Hf2TiS3 (P-62c)

Hf2TiS3 was built from TiS (P-6m2) by replacing 66.7% of the Ti by Hf in an ordered pattern.

Method
r2SCAN: meta-GGA DFT (our DFT code), gave the structure
HSE06: hybrid DFT (our DFT code), relaxed for itself
PBEsol: plane-wave DFT (our DFT code), relaxed for itself

Computing times, on virtual CPUs of a shared Intel Xeon server
Method | k-points | One run
r2SCAN (our DFT code) | 6×6×5 | 2 min on 1 CPU
r2SCAN (VASP) | 6×6×5 | not given
PBEsol (our DFT code) | 6×6×5 | 60 s on 1 CPU
SCAN (VASP) | 6×6×5 | not given
mBEEF (VASP) | 6×6×5 | not given
HSE06 (our DFT code) | 6×6×5 | 61 s on 8 CPUs
PBEsol+DMFT (w2dynamics) | 6×6×6 | not given
One run is the wall time to compute the 12-atom cell from scratch, at fixed geometry with those k-points, plus any analysis of its bands, orbitals and charges, which differs between methods. DMFT's k-points and times are for primitive cells, which can have fewer atoms, and one run covers its bands and all the iterations of its loop.

The formation energy's elemental references include the S8 molecule.

Structure
The crystal is hexagonal (P-62c). Its primitive cell in JSON:
{"lattice_angstrom": [[0.0, 5.8249, 0.0], [-5.0445, -2.9124, 0.0], [0.0, 0.0, 6.7247]], "species": ["S", "S", "S", "S", "S", "S", "Hf", "Hf", "Hf", "Hf", "Ti", "Ti"], "fractional": [[0.3368, 0.0, 0.25], [0.3368, 0.0, 0.75], [0.6632, 0.6632, 0.25], [0.6632, 0.6632, 0.75], [0.0, 0.3368, 0.25], [0.0, 0.3368, 0.75], [0.0, 0.0, 0.0], [0.0, 0.0, 0.5], [0.3333, 0.6667, 0.0], [0.6667, 0.3333, 0.5], [0.3333, 0.6667, 0.5], [0.6667, 0.3333, 0.0]]}

Stability
At 0 K, r2SCAN finds no imaginary vibration at the zone centre. Its r2SCAN energy of mixing from TiS and HfS in the P-6m2 structure is +13 meV/atom.

Properties
Property | r2SCAN | HSE06 | PBEsol
Formation energy (eV/atom) | −1.686 | −1.649 | −1.644
Volume per atom (Å³) | 16.47 | 16.30 | 15.96
Bulk modulus (GPa) | n/a | 158 | 160
Shear modulus (GPa) | n/a | 105 | 102
Debye temperature from elasticity (K) | n/a | 457 | 450

It has no band gap in r2SCAN. It has none in HSE06 either. Dynamical mean-field theory (PBEsol+DMFT in w2dynamics; U = 3.7 eV and J = 0.57 eV on Ti d; a static U of 3 eV on S p) describes the paramagnet at 600 K. Such results depend on U and J, and some true Mott insulators stay metals. The paramagnet is a Fermi liquid. It has a mass enhancement of 1.1 and no large unscreened d moment.